Relaxed structures: InAlPSb

In InAlPSb, one Sb atom in 7 was replaced by S, Se or Te. All runs used one cell of 28 atoms, in which the atoms and the lattice relaxed.

S substituting for Sb in InAlPSb (R3m), 1 in 7, relaxed in PBE (VASP):
{"group": "R3", "cell": {"a": 11.183, "c": 21.27}, "sites": [["Al", "3a", 0, 0, 0], ["Al", "9b", 0.0464, 0.8086, 0.658], ["Al", "9b", 0.1425, 0.4293, 0.9922], ["In", "3a", 0, 0, 0.5094], ["In", "9b", 0.0433, 0.817, 0.1727], ["In", "9b", 0.1524, 0.4252, 0.5121], ["P", "3a", 0, 0, 0.6302], ["P", "9b", 0.0461, 0.812, 0.295], ["P", "9b", 0.1447, 0.43, 0.6334], ["S", "3a", 0, 0, 0.1135], ["Sb", "9b", 0.0597, 0.8177, 0.784], ["Sb", "9b", 0.1408, 0.4247, 0.1182]]}

Se substituting for Sb in InAlPSb (R3m), 1 in 7, relaxed in PBE (VASP):
{"group": "R3", "cell": {"a": 11.24, "c": 21.303}, "sites": [["Al", "3a", 0, 0, 0.9953], ["Al", "9b", 0.0466, 0.809, 0.6581], ["Al", "9b", 0.1425, 0.4286, 0.9921], ["In", "3a", 0, 0, 0.5092], ["In", "9b", 0.0458, 0.8112, 0.1745], ["In", "9b", 0.1501, 0.4265, 0.5112], ["P", "3a", 0, 0, 0.6301], ["P", "9b", 0.0466, 0.8115, 0.2961], ["P", "9b", 0.1442, 0.4293, 0.6324], ["Sb", "9b", 0.0567, 0.8159, 0.7841], ["Sb", "9b", 0.1408, 0.4262, 0.118], ["Se", "3a", 0, 0, 0.1158]]}

Te substituting for Sb in InAlPSb (R3m), 1 in 7, relaxed in PBE (VASP):
{"group": "R3", "cell": {"a": 11.323, "c": 21.353}, "sites": [["Al", "3a", 0, 0, 0.0114], ["Al", "9b", 0.0482, 0.2389, 0.6749], ["Al", "9b", 0.1427, 0.7136, 0.0084], ["In", "3a", 0, 0, 0.4908], ["In", "9b", 0.052, 0.2389, 0.1566], ["In", "9b", 0.1358, 0.716, 0.4895], ["P", "3a", 0, 0, 0.3697], ["P", "9b", 0.0484, 0.2381, 0.0357], ["P", "9b", 0.1441, 0.7142, 0.3691], ["Sb", "9b", 0.0459, 0.2381, 0.5488], ["Sb", "9b", 0.1469, 0.7187, 0.8823], ["Te", "3a", 0, 0, 0.8824]]}
